Computed properties of LiAlSe2 (I4/mcm)

LiAlSe2 was modelled from NaAlSe2 (I4/mcm) by replacing Na by Li.

How was it computed?
The geometry is from PBEsol (VASP, 520 eV cutoff) under symmetry constraints. Single-point runs followed with the hybrid HSE06 (VASP). Values from the machine-learned potential PET-MAD-S 1.6 follow a separate relaxation.

Computing times, on virtual CPUs of a shared Intel Xeon server
Method | k-points | One run
PBEsol (VASP) | 7×7×7 | 78 s on 1 CPU
HSE06 (VASP) | 6×6×6 | 5.6 min on 16 CPUs
PET-MAD-S 1.6 | n/a | under 1 s on 1 CPU
One run is the wall time to compute the 8-atom cell from scratch, at fixed geometry with those k-points, plus any analysis of its bands, orbitals and charges, which differs between methods. HSE06 (VASP) takes its exact exchange from every second k-point along each axis.

A machine-learned potential finds that this structure, once disturbed, distorts and gains at least 81 meV per atom.

Where are the atoms?
The crystal is tetragonal (I4/mcm). Its primitive cell in fractional coordinates:
a, b, c = 5.998, 5.998, 5.998 Å; α, β, γ = 105.62°, 105.62°, 117.49°
Li 0.25 0.25 0
Li 0.75 0.75 0
Al 0.75 0.25 0.5
Al 0.25 0.75 0.5
Se 0.6797 0.1797 0.8593
Se 0.3203 0.8203 0.1407
Se 0.1797 0.3203 0.5
Se 0.8203 0.6797 0.5

Al has 4 Se at 2.41 Å.

What is known of its stability?
At 0 K, PBEsol finds it unstable, with imaginary vibration at the zone centre (down to 108i cm⁻¹).

What does the calculation predict?
Property | PBEsol | HSE06 | PET-MAD-S 1.6
Band gap (eV) | 2.28 | 3.34 | n/a
Formation energy (eV/atom) | −0.960 | n/a | −1.117
Volume per atom (Å³) | 20.46 | n/a | 21.45
Highest TO phonon at Γ (cm⁻¹) | 403 | n/a | 421

In PBEsol the gap is indirect; the valence edge is mainly Se p; the conduction edge is mainly Se s.

What has been measured?
A sample of this composition has been made, with a cell that fits Pna21 (Jomaa, 2023).